Relaxed structures: Ag5F4Br

In Ag5F4Br, every Br atom was replaced by Cl or I. Each began in the structure of Ag5F4Br, and the atoms and the lattice relaxed within its symmetry.

Ag5F4Br (I4/m), relaxed in r2SCAN (VASP):
{"group": "I4/m", "cell": {"a": 7.94, "c": 5.192}, "sites": [["Ag", "2a", 0, 0, 0], ["Ag", "8h", 0.111, 0.6668, 0.5], ["Br", "2b", 0, 0, 0.5], ["F", "8h", 0.1134, 0.6997, 0]]}

Ag5F4Br (I4/m), relaxed in PBEsol (GPAW):
{"group": "I4/m", "cell": {"a": 7.83, "c": 5.128}, "sites": [["Ag", "2a", 0, 0, 0], ["Ag", "8h", 0.0992, 0.654, 0.5], ["Br", "2b", 0, 0, 0.5], ["F", "8h", 0.1273, 0.7128, 0]]}

Ag5F4Cl (I4/m), relaxed in PBEsol (GPAW):
{"group": "I4/m", "cell": {"a": 7.83, "c": 4.928}, "sites": [["Ag", "2a", 0, 0, 0], ["Ag", "8h", 0.0885, 0.6554, 0.5], ["Cl", "2b", 0, 0, 0.5], ["F", "8h", 0.1359, 0.7201, 0]]}

Ag5F4I (I4/m), relaxed in PBEsol (GPAW) (doubtful: two programs disagree under PBEsol):
{"group": "I4/m", "cell": {"a": 7.88, "c": 5.374}, "sites": [["Ag", "2a", 0, 0, 0], ["Ag", "8h", 0.1104, 0.6596, 0.5], ["F", "8h", 0.1138, 0.7035, 0], ["I", "2b", 0, 0, 0.5]]}

Ag5F4I (I4/m), held on the lattice of Ag5F4Br, relaxed in r2SCAN (VASP):
{"group": "I4/m", "cell": {"a": 7.941, "c": 5.192}, "sites": [["Ag", "2a", 0, 0, 0], ["Ag", "8h", 0.1148, 0.6608, 0.5], ["F", "8h", 0.1149, 0.6984, 0], ["I", "2b", 0, 0, 0.5]]}

Ag5F4I (I4/m), held on the lattice of Ag5F4Br, relaxed in PBEsol (GPAW):
{"group": "I4/m", "cell": {"a": 7.83, "c": 5.129}, "sites": [["Ag", "2a", 0, 0, 0], ["Ag", "8h", 0.1057, 0.6487, 0.5], ["F", "8h", 0.127, 0.7098, 0], ["I", "2b", 0, 0, 0.5]]}
